Magnetic moments of Mo3Cr3C4 (Amm2)

The starting structure is that of Mo3Mn3B4 (Amm2), with Mn replaced by Cr, and B replaced by C.

Method
VASP relaxed the atoms and the lattice in PBE, with PBE PAW potentials (C, Cr_pv, Mo_pv), a 520 eV cutoff, Gaussian smearing of 0.1 eV and 5×5×5 k-points along the computed cell's own vectors. The spins are collinear and spin–orbit coupling is left out, so no moment has an orbital part. An atom's moment is the part within a sphere round it, so the atoms' moments needn't add up to the cell's. In a test, such moments on V to Ni lay typically 0.2 to 0.4 μB from measured ordered moments. In a test, a search of spin orders like the one below ended with antiparallel spins for three in four known antiferromagnets, and with parallel ones for seven in eight ferromagnets.

Computing times, on virtual CPUs of a shared server
Method | k-points | Work | Runs | Total CPU time
PBE (VASP) | 5×5×5 | 1 cell of 20 atoms, relaxed | 14 | 6.1 h
A total includes any relaxation, mostly from another method's geometry, and further runs for band edges, spin states, other properties or references, whose cells and meshes can differ.

The PBE formation energy is against the pure elements, each relaxed by the same method, and has no fitted corrections. In a test on known compounds, such values lay typically 0.05 eV per atom from measured enthalpies, and over 0.18 in one case of ten.

Structure
The crystal is orthorhombic (Amm2). Its 20-atom cell in POSCAR format:
Mo3Cr3C4
1.0
5.8321 0 0
2.9161 4.1142 4.116
2.9161 -4.1142 4.116
C Cr Mo
8 6 6
Direct
0.8445 0.1555 0.1555
0.1676 0.8324 0.8324
0.4981 0.6541 0.3498
0.4981 0.3498 0.6541
0.3445 0.1555 0.1555
0.6676 0.8324 0.8324
0.9981 0.6541 0.3498
0.9981 0.3498 0.6541
0.2508 0.5087 0.9897
0.2508 0.9897 0.5087
0.5989 0.6511 0.6511
0.7508 0.5087 0.9897
0.7508 0.9897 0.5087
0.0989 0.6511 0.6511
0.8967 0.3533 0.3533
0.7473 0.158 0.8474
0.7473 0.8474 0.158
0.3967 0.3533 0.3533
0.2473 0.158 0.8474
0.2473 0.8474 0.158

Spin moments in μB, in the same order of atoms:
PBE: 0.00 0.00 0.00 0.00 0.00 0.00 0.00 0.00 0.00 0.00 0.81 0.00 0.00 −0.81 −0.04 0.01 0.01 0.04 −0.01 −0.01

Results
Property | Method and value
Net spin moment of the 20-atom cell | PBE gives 0.00 μB
Formation energy | PBE gives 0.190 eV/atom
Volume | PBE gives 9.88 Å³ per atom

In PBE the state given has antiparallel spins that cancel, and no gap or one of under 0.1 eV. Its spins started with sizes of 3 μB on some of the Cr. The cell was doubled to hold this order. The crystal was first relaxed from a start with parallel spins, and two other patterns of signs were then tried at that geometry. The lower lay 3 meV per atom of Cr below the first state, so it was relaxed in its turn and is the one given. The first had no atom with a moment of 0.1 μB or more, with a net moment of 0.03 μB for this cell. So small a difference leaves the true order open. The relaxation kept the symmetry of the atoms and their starting spins. Any distortions of under 0.02 Å were then averaged out.

As the formation energy is positive, the crystal is unstable against its elements in this method.